Relaxed structures: CaOF

In CaOF, every O atom was replaced by S or Se. Each began in the structure of CaOF, and the atoms and the lattice relaxed within its symmetry.

CaOF (C2/m), relaxed in optPBE-vdW (VASP):
{"group": "C2/m", "cell": {"a": 6.479, "b": 3.975, "c": 6.372, "beta": 97.88}, "sites": [["Ca", "4i", 0.2045, 0, 0.2547], ["F", "4i", 0.1571, 0, 0.8714], ["O", "4i", 0.0718, 0.5, 0.4145]]}

CaOF (C2/m), relaxed in LDA (Quantum ESPRESSO):
{"group": "C2/m", "cell": {"a": 6.274, "b": 3.857, "c": 6.15, "beta": 97.72}, "sites": [["Ca", "4i", 0.2035, 0, 0.2534], ["F", "4i", 0.1578, 0, 0.8715], ["O", "4i", 0.0713, 0.5, 0.414]]}

CaOF (C2/m), relaxed in PBEsol+D3 (GPAW):
{"group": "C2/m", "cell": {"a": 6.335, "b": 3.9, "c": 6.219, "beta": 97.72}, "sites": [["Ca", "4i", 0.2039, 0, 0.2542], ["F", "4i", 0.1578, 0, 0.8712], ["O", "4i", 0.0709, 0.5, 0.4146]]}

CaOF (C2/m), relaxed in LAK (VASP):
{"group": "C2/m", "cell": {"a": 6.439, "b": 3.953, "c": 6.329, "beta": 97.77}, "sites": [["Ca", "4i", 0.203, 0, 0.2534], ["F", "4i", 0.158, 0, 0.8727], ["O", "4i", 0.0707, 0.5, 0.4138]]}

CaOF (C2/m), relaxed in HSEsol+SOC (our DFT code):
{"group": "C2/m", "cell": {"a": 6.354, "b": 3.884, "c": 6.246, "beta": 97.84}, "sites": [["Ca", "4i", 0.2042, 0, 0.2544], ["F", "4i", 0.1567, 0, 0.8716], ["O", "4i", 0.0695, 0.5, 0.4167]]}

CaOF (C2/m), relaxed in AM05 (SIESTA):
{"group": "C2/m", "cell": {"a": 6.392, "b": 3.942, "c": 6.273, "beta": 97.76}, "sites": [["Ca", "4i", 0.2036, 0, 0.2548], ["F", "4i", 0.1581, 0, 0.8707], ["O", "4i", 0.0709, 0.5, 0.4151]]}

CaSF (C2/m), relaxed in HSE06 (our DFT code):
{"group": "C2/m", "cell": {"a": 6.691, "b": 4.428, "c": 7.72, "beta": 94.72}, "sites": [["Ca", "4i", 0.1843, 0, 0.1996], ["F", "4i", 0.1699, 0, 0.9043], ["S", "4i", 0.067, 0.5, 0.3843]]}

CaSF (C2/m), relaxed in PBEsol (our DFT code):
{"group": "C2/m", "cell": {"a": 6.527, "b": 4.427, "c": 7.591, "beta": 95.04}, "sites": [["Ca", "4i", 0.1867, 0, 0.2009], ["F", "4i", 0.1717, 0, 0.9021], ["S", "4i", 0.0772, 0.5, 0.3867]]}

CaSF (C2/m), relaxed in r2SCAN (our DFT code):
{"group": "C2/m", "cell": {"a": 6.652, "b": 4.37, "c": 7.748, "beta": 94.52}, "sites": [["Ca", "4i", 0.1872, 0, 0.1982], ["F", "4i", 0.1707, 0, 0.9036], ["S", "4i", 0.069, 0.5, 0.3851]]}

CaSF (C2/m), relaxed in HSEsol+SOC (our DFT code):
{"group": "C2/m", "cell": {"a": 6.545, "b": 4.374, "c": 7.66, "beta": 94.68}, "sites": [["Ca", "4i", 0.1858, 0, 0.1989], ["F", "4i", 0.1712, 0, 0.9034], ["S", "4i", 0.0723, 0.5, 0.386]]}

CaSF (C2/m), relaxed in AM05 (SIESTA):
{"group": "C2/m", "cell": {"a": 6.505, "b": 4.479, "c": 7.586, "beta": 94.85}, "sites": [["Ca", "4i", 0.1853, 0, 0.2016], ["F", "4i", 0.1731, 0, 0.902], ["S", "4i", 0.0792, 0.5, 0.3861]]}

CaSeF (C2/m), unstable to distortion according to a learned potential, relaxed in PBEsol (our DFT code):
{"group": "C2/m", "cell": {"a": 6.579, "b": 5.256, "c": 7.291, "beta": 97.92}, "sites": [["Ca", "4i", 0.1594, 0, 0.2127], ["F", "4i", 0.1697, 0, 0.9139], ["Se", "4i", 0.0959, 0.5, 0.3729]]}

CaSeF (C2/m), unstable to distortion according to a learned potential, relaxed in r2SCAN (our DFT code):
{"group": "C2/m", "cell": {"a": 6.68, "b": 5.152, "c": 7.512, "beta": 97.37}, "sites": [["Ca", "4i", 0.1621, 0, 0.2059], ["F", "4i", 0.1682, 0, 0.9136], ["Se", "4i", 0.0887, 0.5, 0.373]]}

CaSeF (C2/m), unstable to distortion according to a learned potential, relaxed in PBEsol+D3 (GPAW):
{"group": "C2/m", "cell": {"a": 6.516, "b": 5.15, "c": 7.291, "beta": 97.65}, "sites": [["Ca", "4i", 0.1634, 0, 0.2112], ["F", "4i", 0.1716, 0, 0.9116], ["Se", "4i", 0.0973, 0.5, 0.3736]]}

CaSeF (C2/m), unstable to distortion according to a learned potential, relaxed in HSEsol+SOC (our DFT code):
{"group": "C2/m", "cell": {"a": 6.57, "b": 5.149, "c": 7.439, "beta": 97.32}, "sites": [["Ca", "4i", 0.1607, 0, 0.207], ["F", "4i", 0.1694, 0, 0.9143], ["Se", "4i", 0.0917, 0.5, 0.3743]]}

CaSeF (C2/m), unstable to distortion according to a learned potential, relaxed in AM05 (SIESTA):
{"group": "C2/m", "cell": {"a": 6.645, "b": 5.323, "c": 7.249, "beta": 98.24}, "sites": [["Ca", "4i", 0.1596, 0, 0.2148], ["F", "4i", 0.1674, 0, 0.9134], ["Se", "4i", 0.0962, 0.5, 0.3701]]}
